Relaxed structures: SrLaNiO4

Films of SrLaNiO4 with (100) faces were cut to different thicknesses. Each has the bulk's composition, and bare surfaces. The in-plane lattice was held at the bulk's, and all atoms relaxed.

The (100) surface of SrLaNiO4 (I4mm), 3.8 Å film, spin-polarized, relaxed in r2SCAN:
14
Lattice="3.8191 0 0 0 12.3888 0 0 0 14.9071" pbc="T T F"
O 0 8.058 5.987
Sr 1.91 6.162 6.381
La 1.91 9.75 6.65
O 0 1.73 6.824
Ni 1.91 1.645 6.919
O 1.91 3.619 6.859
O 1.91 12.136 7.013
O 0 5.942 7.894
Ni 0 7.84 7.989
O 0 9.814 8.048
O 1.91 7.924 8.083
La 0 3.555 8.257
Sr 0 12.356 8.526
O 1.91 1.864 8.92

The (100) surface of SrLaNiO4 (I4mm), 3.8 Å film, spin-polarized, relaxed in PBEsol:
14
Lattice="3.814 0 0 0 12.1128 0 0 0 14.9071" pbc="T T F"
O 0 7.871 5.975
Sr 1.907 6.004 6.394
La 1.907 9.54 6.636
O 0 1.7 6.793
Ni 1.907 1.617 6.949
O 1.907 3.563 6.889
O 1.907 11.846 7.021
O 0 5.789 7.886
Ni 0 7.674 7.958
O 0 9.62 8.018
O 1.907 7.756 8.114
La 0 3.483 8.271
Sr 0 12.06 8.513
O 1.907 1.815 8.932

The (100) surface of SrLaNiO4 (I4mm), 5.7 Å film, spin-polarized, relaxed in r2SCAN:
21
Lattice="3.8191 0 0 0 12.3888 0 0 0 16.8142" pbc="T T F"
O 0 8.153 6.24
O 0 1.72 6.469
Ni 1.91 1.669 6.549
La 1.91 9.745 6.6
O 1.91 11.982 6.613
O 1.91 3.681 6.738
Sr 1.91 6.136 6.66
Sr 0 0.004 8.407
O 1.91 1.677 8.407
La 0 3.386 8.407
O 0 5.915 8.407
Ni 0 7.964 8.407
O 1.91 8.017 8.407
O 0 9.972 8.407
O 1.91 3.681 10.076
Sr 1.91 6.136 10.155
La 1.91 9.745 10.214
O 1.91 11.982 10.201
O 0 1.72 10.346
Ni 1.91 1.669 10.265
O 0 8.153 10.574

The (100) surface of SrLaNiO4 (I4mm), 5.7 Å film, spin-polarized, relaxed in PBEsol (doubtful):
21
Lattice="3.814 0 0 0 12.1128 0 0 0 16.8142" pbc="T T F"
O 0 7.961 6.229
Ni 1.907 1.649 6.522
O 0 1.679 6.475
La 1.907 9.521 6.596
O 1.907 11.719 6.599
O 1.907 3.616 6.742
Sr 1.907 5.995 6.655
Sr 0 0.009 8.407
O 1.907 1.63 8.407
La 0 3.298 8.407
O 0 5.806 8.407
Ni 0 7.781 8.407
O 1.907 7.84 8.407
O 0 9.719 8.407
O 1.907 3.616 10.072
Sr 1.907 5.995 10.159
La 1.907 9.521 10.218
O 1.907 11.719 10.215
Ni 1.907 1.649 10.292
O 0 1.679 10.339
O 0 7.961 10.585

The (100) surface of SrLaNiO4 (I4mm), 7.6 Å film, spin-polarized, relaxed in r2SCAN:
28
Lattice="3.8191 0 0 0 12.3888 0 0 0 18.7213" pbc="T T F"
O 0 8.063 6.246
O 0 1.709 6.633
Sr 1.91 6.144 6.562
Ni 1.91 1.605 6.689
La 1.91 9.793 6.656
O 1.91 3.685 6.818
O 1.91 12.028 6.78
O 0 5.921 8.16
Ni 0 7.921 8.2
O 0 9.935 8.227
La 0 3.427 8.266
O 1.91 8.014 8.261
Sr 0 0.018 8.492
O 1.91 1.743 8.643
O 0 7.938 10.079
Sr 1.91 6.212 10.229
Ni 1.91 1.727 10.522
O 0 1.82 10.46
O 1.91 3.741 10.494
La 1.91 9.622 10.455
O 1.91 12.115 10.561
O 0 5.833 11.942
O 0 9.879 11.903
Ni 0 7.8 12.033
La 0 3.599 12.065
O 1.91 7.904 12.088
Sr 0 12.338 12.16
O 1.91 1.869 12.476

The (100) surface of SrLaNiO4 (I4mm), 7.6 Å film, spin-polarized, relaxed in PBEsol (doubtful):
28
Lattice="3.814 0 0 0 12.1128 0 0 0 18.7213" pbc="T T F"
O 0 7.931 6.169
Sr 1.907 6.008 6.55
Ni 1.907 1.576 6.642
O 0 1.685 6.596
La 1.907 9.545 6.621
O 1.907 11.783 6.742
O 1.907 3.579 6.824
O 0 5.792 8.139
Ni 0 7.755 8.191
O 0 9.699 8.237
La 0 3.343 8.29
O 1.907 7.832 8.266
Sr 0 0.013 8.484
O 1.907 1.682 8.665
O 0 7.738 10.057
Sr 1.907 6.069 10.237
La 1.907 9.399 10.431
Ni 1.907 1.698 10.53
O 0 1.775 10.455
O 1.907 3.642 10.484
O 1.907 11.848 10.583
O 0 9.636 11.898
O 0 5.727 11.979
La 0 3.489 12.1
Ni 0 7.633 12.079
O 1.907 7.742 12.125
Sr 0 12.065 12.172
O 1.907 1.875 12.552

The (100) surface of SrLaNiO4 (I4mm), 9.5 Å film, spin-polarized, relaxed in r2SCAN:
35
Lattice="3.8191 0 0 0 12.3888 0 0 0 20.6284" pbc="T T F"
O 0 8.12 6.308
O 0 1.72 6.475
Ni 1.91 1.655 6.533
La 1.91 9.752 6.648
Sr 1.91 6.143 6.656
O 1.91 11.957 6.652
O 1.91 3.727 6.757
La 0 3.41 8.299
O 0 5.926 8.303
Ni 0 7.929 8.339
Sr 0 0.025 8.381
O 1.91 8.019 8.397
O 0 9.938 8.407
O 1.91 1.73 8.474
Ni 1.91 1.682 10.314
O 0 1.787 10.314
O 1.91 3.686 10.314
Sr 1.91 6.17 10.314
O 0 7.966 10.314
La 1.91 9.674 10.314
O 1.91 12.047 10.314
Sr 0 0.025 12.247
O 1.91 1.73 12.155
O 1.91 8.019 12.231
O 0 9.938 12.221
La 0 3.41 12.329
O 0 5.926 12.326
Ni 0 7.929 12.29
O 1.91 3.727 13.871
Sr 1.91 6.143 13.972
La 1.91 9.752 13.98
O 1.91 11.957 13.976
Ni 1.91 1.655 14.095
O 0 1.72 14.154
O 0 8.12 14.32

The (100) surface of SrLaNiO4 (I4mm), 9.5 Å film, spin-polarized, relaxed in PBEsol (doubtful):
35
Lattice="3.814 0 0 0 12.1128 0 0 0 20.6284" pbc="T T F"
O 0 7.937 6.284
Ni 1.907 1.637 6.509
O 0 1.678 6.456
Sr 1.907 6.011 6.649
La 1.907 9.523 6.647
O 1.907 11.71 6.636
O 1.907 3.642 6.755
La 0 3.336 8.313
O 0 5.8 8.294
Ni 0 7.753 8.333
Sr 0 0.023 8.382
O 1.907 7.829 8.396
O 0 9.697 8.394
O 1.907 1.685 8.455
Ni 1.907 1.642 10.314
O 0 1.769 10.314
O 1.907 3.621 10.314
Sr 1.907 6.039 10.314
O 0 7.789 10.314
La 1.907 9.442 10.314
O 1.907 11.764 10.314
Sr 0 0.023 12.247
O 1.907 1.685 12.173
O 1.907 7.829 12.233
O 0 9.697 12.234
La 0 3.336 12.316
O 0 5.8 12.334
Ni 0 7.753 12.295
O 1.907 3.642 13.873
Sr 1.907 6.011 13.979
La 1.907 9.523 13.981
O 1.907 11.71 13.992
Ni 1.907 1.637 14.12
O 0 1.678 14.172
O 0 7.937 14.344
